Relaxed structures: TiTa2Fe3

One point defect at a time was put into TiTa2Fe3: Ti vacancy; Fe vacancy (14-fold site). The perfect cell has 24 atoms. Its lattice was held, and the atoms relaxed.

TiTa2Fe3 (P4/mmm), spin-polarized, relaxed in r2SCAN (doubtful):
{"group": "P4/mmm", "cell": {"a": 3.035, "c": 9.112}, "sites": [["Fe", "1d", 0.5, 0.5, 0.5], ["Fe", "2h", 0.5, 0.5, 0.1646], ["Ta", "2g", 0, 0, 0.3299], ["Ti", "1a", 0, 0, 0]]}

TiTa2Fe3 (P4/mmm), spin-polarized, relaxed in r2SCAN+rVV10 (doubtful):
{"group": "P4/mmm", "cell": {"a": 3.025, "c": 9.079}, "sites": [["Fe", "1d", 0.5, 0.5, 0.5], ["Fe", "2h", 0.5, 0.5, 0.1643], ["Ta", "2g", 0, 0, 0.3299], ["Ti", "1a", 0, 0, 0]]}

A neutral Ti vacancy in TiTa2Fe3 (P4/mmm), 24-atom cell, spin-polarized, relaxed in r2SCAN (doubtful):
{"group": "I4/mmm", "cell": {"a": 6.069, "c": 18.225}, "sites": [["Fe", "8f", 0.25, 0.25, 0.25], ["Fe", "16m", 0.2466, 0.2466, 0.0805], ["Ta", "4e", 0, 0, 0.1629], ["Ta", "4e", 0, 0, 0.3327], ["Ta", "8g", 0, 0.5, 0.1651], ["Ti", "2b", 0, 0, 0.5], ["Ti", "4c", 0, 0.5, 0]]}

A neutral Ti vacancy in TiTa2Fe3 (P4/mmm), 24-atom cell, spin-polarized, relaxed in PBEsol:
{"group": "I4/mmm", "cell": {"a": 5.983, "c": 17.98}, "sites": [["Fe", "8f", 0.25, 0.25, 0.25], ["Fe", "16m", 0.2464, 0.2464, 0.4187], ["Ta", "4e", 0, 0, 0.1588], ["Ta", "4e", 0, 0, 0.3345], ["Ta", "8g", 0, 0.5, 0.164], ["Ti", "2b", 0, 0, 0.5], ["Ti", "4c", 0, 0.5, 0]]}

A neutral Ti vacancy in TiTa2Fe3 (P4/mmm), 24-atom cell, spin-polarized, relaxed in r2SCAN+rVV10 (doubtful):
{"group": "I4/mmm", "cell": {"a": 6.05, "c": 18.158}, "sites": [["Fe", "8f", 0.25, 0.25, 0.25], ["Fe", "16m", 0.2467, 0.2467, 0.0802], ["Ta", "4e", 0, 0, 0.1627], ["Ta", "4e", 0, 0, 0.3329], ["Ta", "8g", 0, 0.5, 0.165], ["Ti", "2b", 0, 0, 0.5], ["Ti", "4c", 0, 0.5, 0]]}

A neutral Fe vacancy (14-fold site) in TiTa2Fe3 (P4/mmm), 24-atom cell, spin-polarized, relaxed in r2SCAN (doubtful):
{"group": "I4mm", "cell": {"a": 6.069, "c": 18.225}, "sites": [["Fe", "2a", 0, 0, 0.1649], ["Fe", "2a", 0, 0, 0.4993], ["Fe", "2a", 0, 0, 0.6683], ["Fe", "2a", 0, 0, 0.8318], ["Fe", "2a", 0, 0, 0.9985], ["Fe", "4b", 0, 0.5, 0.1689], ["Fe", "4b", 0, 0.5, 0.3338], ["Fe", "4b", 0, 0.5, 0.5], ["Ta", "8c", 0.2471, 0.2471, 0.4139], ["Ta", "8c", 0.2498, 0.2498, 0.585], ["Ti", "8c", 0.2468, 0.2468, 0.2514]]}

A neutral Fe vacancy (14-fold site) in TiTa2Fe3 (P4/mmm), 24-atom cell, spin-polarized, relaxed in PBEsol:
{"group": "I4mm", "cell": {"a": 5.983, "c": 17.98}, "sites": [["Fe", "2a", 0, 0, 0.1654], ["Fe", "2a", 0, 0, 0.5013], ["Fe", "2a", 0, 0, 0.6701], ["Fe", "2a", 0, 0, 0.8305], ["Fe", "2a", 0, 0, 0.9967], ["Fe", "4b", 0, 0.5, 0.0003], ["Fe", "4b", 0, 0.5, 0.1697], ["Fe", "4b", 0, 0.5, 0.332], ["Ta", "8c", 0.2461, 0.2461, 0.4134], ["Ta", "8c", 0.2499, 0.2499, 0.0851], ["Ti", "8c", 0.2451, 0.2451, 0.2518]]}

A neutral Fe vacancy (14-fold site) in TiTa2Fe3 (P4/mmm), 24-atom cell, spin-polarized, relaxed in r2SCAN+rVV10 (doubtful):
{"group": "I4mm", "cell": {"a": 6.05, "c": 18.158}, "sites": [["Fe", "2a", 0, 0, 0.1651], ["Fe", "2a", 0, 0, 0.4996], ["Fe", "2a", 0, 0, 0.6685], ["Fe", "2a", 0, 0, 0.8317], ["Fe", "2a", 0, 0, 0.9984], ["Fe", "4b", 0, 0.5, 0.1691], ["Fe", "4b", 0, 0.5, 0.3336], ["Fe", "4b", 0, 0.5, 0.4998], ["Ta", "8c", 0.2469, 0.2469, 0.4139], ["Ta", "8c", 0.2499, 0.2499, 0.585], ["Ti", "8c", 0.2465, 0.2465, 0.2514]]}
